Crystal record: K2HgSe2 (I4/mmm)

The starting structure is a calculated one, made by putting other elements into a structure from the Materials Project or the Crystallography Open Database and relaxing it with the learned potential PET-OMat.

PBEsol: plane-wave DFT (VASP), gave the structure
G0W0@PBE: many-body GW (VASP), at the PBEsol geometry
PET-OMat-S: machine-learned potential, relaxed for itself

Computing times, on virtual CPUs of a shared Intel Xeon server
Method | k-points | One run
PBEsol (VASP) | 5×5×5 | 39 s on 1 CPU
r2SCAN (VASP) | 5×5×5 | 2.1 min on 1 CPU
HSE06 (VASP) | 3×3×3 | 3.3 min on 1 CPU
sX-LDA (VASP) | 3×3×3 | 6.7 min on 1 CPU
G0W0@PBE (VASP) | 3×3×3 | 7.2 min on 16 CPUs
evGW@r2SCAN (VASP) | 3×3×3 | 9.2 min on 8 CPUs
G0W0+BSE (VASP) | 6×6×6 | 21 min on 16 CPUs
PET-OMat-S | n/a | under 1 s on 1 CPU
One run is the wall time to compute the 5-atom cell from scratch, at fixed geometry with those k-points, plus any analysis of its bands, orbitals and charges, which differs between methods. The time of a method with +BSE in its name includes its semilocal bands and screening, but not the run whose gap it borrows.

The G0W0@PBE gap is rough, as its basis and k-mesh aren't fully converged. Spin-orbit coupling is left out of the properties listed below, though the crystal holds Hg.

Property | Method and value
Band gap (eV) | PBEsol gives 1.51, G0W0@PBE gives 3.26
Formation energy (eV/atom) | PBEsol gives −0.817, PET-OMat-S gives −0.871
Volume per atom (Å³) | PBEsol gives 37.12, PET-OMat-S gives 39.67
Mean static permittivity | PBEsol gives 6.4
Bulk modulus (GPa) | PET-OMat-S gives 13
Harmonic-mean electron mass (m_e) | PBEsol gives 0.366

In PBEsol the gap is indirect; the valence edge is mainly Se p. evGW@r2SCAN tends to overestimate gaps. The self-consistent evGW@r2SCAN in the program VASP gives a band gap of 3.95 eV. SOGGA11 in the program VASP disagrees on the harmonic-mean electron mass, giving 0.580 m_e. Local-orbital LDA in the program SIESTA disagrees on the volume per atom, giving 34.28 Å³. Excitons were added by the Bethe-Salpeter equation (G0W0+BSE, in VASP), on r2SCAN bands moved rigidly to the gap of G0W0@PBE. In tests, such excitons' binding energies lay 10 to 90% above those of published calculations. The ions are held still. In a polar crystal their screening weakens the real binding, at times severalfold if it is well under 1 eV. The equation's k-mesh and limited bands can put its refractive index 5% off, or 10% near the absorption edge. Too narrow a borrowed gap puts the excitons too low by as much, and an index too high. In G0W0+BSE, the lowest direct exciton's binding energy is 0.78 eV and the mean refractive index at 589 nm is 2.07. The binding energy counts from the smallest direct gap, and that exciton is dark or weak.

At 0 K, PBEsol finds a vibration that is very soft or unstable.

data_K2HgSe2
_symmetry_space_group_name_H-M 'I4/mmm'
_symmetry_Int_Tables_number 139
_cell_length_a 4.703
_cell_length_b 4.703
_cell_length_c 16.787
_cell_angle_alpha 90
_cell_angle_beta 90
_cell_angle_gamma 90
loop_
_atom_site_label
_atom_site_fract_x
_atom_site_fract_y
_atom_site_fract_z
K1 0 0 0.341
Se1 0 0 0.1446
Hg1 0 0 0